Relaxed structures: CoPd2Ni3

Biaxial strain was applied to CoPd2Ni3 in the (001) plane. Positive strain is tensile. Indices refer to the conventional cell of the ordered crystal (Amm2). On the tetragonal axes of the simpler crystal in which Co and Ni aren't told apart, (001) is of the type {001}. The atoms and the rest of the lattice relaxed, so that the only stress is the imposed one.

CoPd2Ni3 (Amm2), -1.2% biaxial strain in the (001) plane, spin-polarized, relaxed in PBE (VASP):
{"group": "Amm2", "cell": {"a": 3.707, "b": 3.703, "c": 10.836}, "sites": [["Co", "2a", 0, 0, 0.0098], ["Ni", "2a", 0, 0, 0.6562], ["Ni", "2b", 0.5, 0, 0.1576], ["Ni", "2b", 0.5, 0, 0.5087], ["Pd", "2a", 0, 0, 0.3346], ["Pd", "2b", 0.5, 0, 0.8331]]}

CoPd2Ni3 (Amm2), -2.4% biaxial strain in the (001) plane, spin-polarized, relaxed in PBE (VASP):
{"group": "Amm2", "cell": {"a": 3.662, "b": 3.658, "c": 11.004}, "sites": [["Co", "2a", 0, 0, 0.0093], ["Ni", "2a", 0, 0, 0.6565], ["Ni", "2b", 0.5, 0, 0.1579], ["Ni", "2b", 0.5, 0, 0.5085], ["Pd", "2a", 0, 0, 0.3347], ["Pd", "2b", 0.5, 0, 0.833]]}

CoPd2Ni3 (Amm2), -3.6% biaxial strain in the (001) plane, spin-polarized, relaxed in PBE (VASP):
{"group": "Amm2", "cell": {"a": 3.617, "b": 3.613, "c": 11.167}, "sites": [["Co", "2a", 0, 0, 0.0089], ["Ni", "2a", 0, 0, 0.6567], ["Ni", "2b", 0.5, 0, 0.1583], ["Ni", "2b", 0.5, 0, 0.5084], ["Pd", "2a", 0, 0, 0.3349], ["Pd", "2b", 0.5, 0, 0.8328]]}

CoPd2Ni3 (Amm2), -3.6% biaxial strain in the (001) plane, other dimensions held, spin-polarized, relaxed in PBE (VASP):
{"group": "Amm2", "cell": {"a": 3.617, "b": 3.613, "c": 10.663}, "sites": [["Co", "2a", 0, 0, 0.0094], ["Ni", "2a", 0, 0, 0.6567], ["Ni", "2b", 0.5, 0, 0.158], ["Ni", "2b", 0.5, 0, 0.5084], ["Pd", "2a", 0, 0, 0.3344], ["Pd", "2b", 0.5, 0, 0.833]]}
